Crystal record: SnBiSbTe4 (P21/m)

The starting structure is that of SnSb2Te4 (R-3m), with 1/2 of the Sb replaced by Bi in one ordered arrangement.

Structure relaxed by rev-vdW-DF2 in the program VASP. Also run on that structure: the hybrid HSE06@PBE (GPAW) and r2SCAN+rVV10 (VASP).

Computing times, on virtual CPUs of a shared server
Method | k-points | One run
rev-vdW-DF2 (VASP) | 3×6×2 | not given
r2SCAN+rVV10 (VASP) | 3×6×2 | not given
HSE06@PBE (GPAW) | 2×3×1 | 2 min on 4 CPUs
One run is the wall time to compute the 14-atom cell from scratch, at fixed geometry with those k-points, plus any analysis of its bands, orbitals and charges, which differs between methods.

The HSE06@PBE k-mesh misses a band edge, which was reached by a step of 0.52 eV along the rev-vdW-DF2 bands. Spin-orbit coupling is left out of the properties listed below, though the crystal holds Bi and Te.

data_SnBiSbTe4
_symmetry_space_group_name_H-M 'P21/m'
_symmetry_Int_Tables_number 11
_cell_length_a 7.642
_cell_length_b 4.403
_cell_length_c 14.142
_cell_angle_alpha 90
_cell_angle_beta 100.39
_cell_angle_gamma 90
loop_
_atom_site_label
_atom_site_fract_x
_atom_site_fract_y
_atom_site_fract_z
Sn1 0.2514 0.25 0.0053
Sb1 0.6753 0.25 0.2825
Te1 0.3901 0.25 0.4018
Te2 0.1229 0.25 0.5975
Te3 0.4662 0.75 0.1369
Te4 0.9571 0.25 0.1339
Bi1 0.1756 0.75 0.2778

At 0 K, local-orbital LDA in the program CP2K finds no imaginary vibration at the zone centre.

Property | Method and value
Band gap (eV) | rev-vdW-DF2 gives 0.21, HSE06@PBE gives 0.52, r2SCAN+rVV10 gives 0.39
Formation energy (eV/atom) | rev-vdW-DF2 gives −0.214
Volume per atom (Å³) | rev-vdW-DF2 gives 33.43
Harmonic-mean electron mass (m_e) | r2SCAN+rVV10 gives 0.126
Harmonic-mean hole mass (m_e) | r2SCAN+rVV10 gives 0.07

The rev-vdW-DF2 gap is so narrow that the bands may be crossed or inverted.

A sample of this composition has been made, with a cell that fits R-3m (Gurbanov et al., 2021).